Relaxed structures: CaPbSn2O6

The crystal structure of CaPbSn2O6 was changed from P4/mmm to Fm-3m or Pmm2. The composition was held, and the atoms and the lattice relaxed within each structure's symmetry.

CaPbSn2O6 (Fm-3m), unstable to distortion according to a learned potential, relaxed in PBEsol (VASP):
{"group": "Fm-3m", "cell": {"a": 8.101}, "sites": [["Ca", "4b", 0, 0, 0.5], ["O", "24d", 0, 0.25, 0.25], ["Pb", "4a", 0, 0, 0], ["Sn", "8c", 0.25, 0.25, 0.25]]}

CaPbSn2O6 (Pmm2), unstable to distortion according to a learned potential, relaxed in r2SCAN (VASP):
{"group": "Pmm2", "cell": {"a": 4.044, "b": 8.112, "c": 4.115}, "sites": [["Ca", "1c", 0.5, 0, 0.3412], ["O", "1a", 0, 0, 0.9634], ["O", "1b", 0, 0.5, 0.978], ["O", "2g", 0, 0.2341, 0.4317], ["O", "2h", 0.5, 0.2482, 0.9742], ["Pb", "1d", 0.5, 0.5, 0.3492], ["Sn", "2g", 0, 0.2472, 0.9182]]}
